Computed properties of MnAuAg (I4mm)

The starting structure is a calculated one from the Alexandria database (agm003158553).

How was it computed?
PBEsol: plane-wave DFT (VASP), gave the structure
PET-OMat-S: machine-learned potential, relaxed for itself

Computing times, on virtual CPUs of a shared Intel Xeon server
Method | k-points | One run
PBEsol (VASP) | 11×11×11 | not given
rMS-RPBEl (VASP) | 11×11×11 | not given
rSCAN (GPAW) | 11×11×11 | 4.1 min on 8 CPUs
RPA@PBEsol (VASP) | n/a | not given
PET-OMat-S | n/a | under 1 s on 1 CPU
PBEsol+DMFT (w2dynamics) | 16×16×16 | not given
One run is the wall time to compute the 3-atom cell from scratch, at fixed geometry with those k-points, plus any analysis of its bands, orbitals and charges, which differs between methods. The RPA's time for a cell covers about twenty starts of its program, on the primitive cell and several k-meshes, which count as one run. DMFT's k-points and times are for primitive cells, which can have fewer atoms, and one run covers its bands and all the iterations of its loop.

The formation energy's elemental references include antiferromagnetic fcc Mn. The anisotropy is the energy with the spins across an axis, as a mean over such directions, less that with them along it. Here that axis is the crystal's main axis of symmetry. It is the spin-orbit part alone, with no dipolar or shape energy, for a perfectly ordered crystal at 0 K, from the magnetic force theorem on a finer k-mesh than the one listed (in the first method, 20×20×20). In tests on 17 metals, PBEsol gave the measured sign for 16, but came within a factor of two for only 10. Bulk MnAuAg was computed with parallel spins. At its relaxed geometry under PBEsol, the lower of two antiparallel starts ends about 110 meV per magnetic atom higher, and no other order was tried.

Where are the atoms?
data_MnAuAg
_symmetry_space_group_name_H-M 'I4mm'
_symmetry_Int_Tables_number 107
_cell_length_a 3.321
_cell_length_b 3.321
_cell_length_c 8.667
_cell_angle_alpha 90
_cell_angle_beta 90
_cell_angle_gamma 90
loop_
_atom_site_label
_atom_site_fract_x
_atom_site_fract_y
_atom_site_fract_z
Mn1 0 0 0.0006
Ag1 0 0 0.6672
Au1 0 0 0.3444

What is known of its stability?
At 0 K, PBEsol finds almost no stiffness against one strain. In PBEsol it is unstable against its elements. The RPA's numerical error is about 5 meV per atom in a crystal with a clear gap and 15 in one without (40 in a magnetic metal), or at times three times that, so it doesn't resolve smaller differences. Its formation energies count from magnetic elements whose own energies can be 0.1 to 0.2 eV per atom off. In RPA@PBEsol (VASP), at the PBEsol geometry and so with some strain energy, this crystal's formation energy from the elements is −0.133 eV/atom.

What does the calculation predict?
Method | Formation energy (eV/atom) | Spin moment per atom (μB) | Volume per atom (Å³) | Magnetocrystalline anisotropy (positive for an easy axis), in meV/atom
PBEsol | 0.053 | 1.33 | 15.93 | −0.095
PET-OMat-S | −0.022 | n/a | 16.89 | n/a

It has no band gap in PBEsol. With levels on about a quarter more k-points along each axis than its usual fine mesh, PBEsol gives a magnetocrystalline anisotropy (positive for an easy axis) of −0.081 meV/atom. Dynamical mean-field theory (PBEsol+DMFT in w2dynamics; U = 6 eV and J = 0.76 eV on Mn d) describes the paramagnet at 600 K. Such results depend on U and J. The paramagnet is a metal whose carriers scatter strongly off the large moments of Mn, so no mass enhancement is given. It has unscreened d moments of up to 3.8 μB.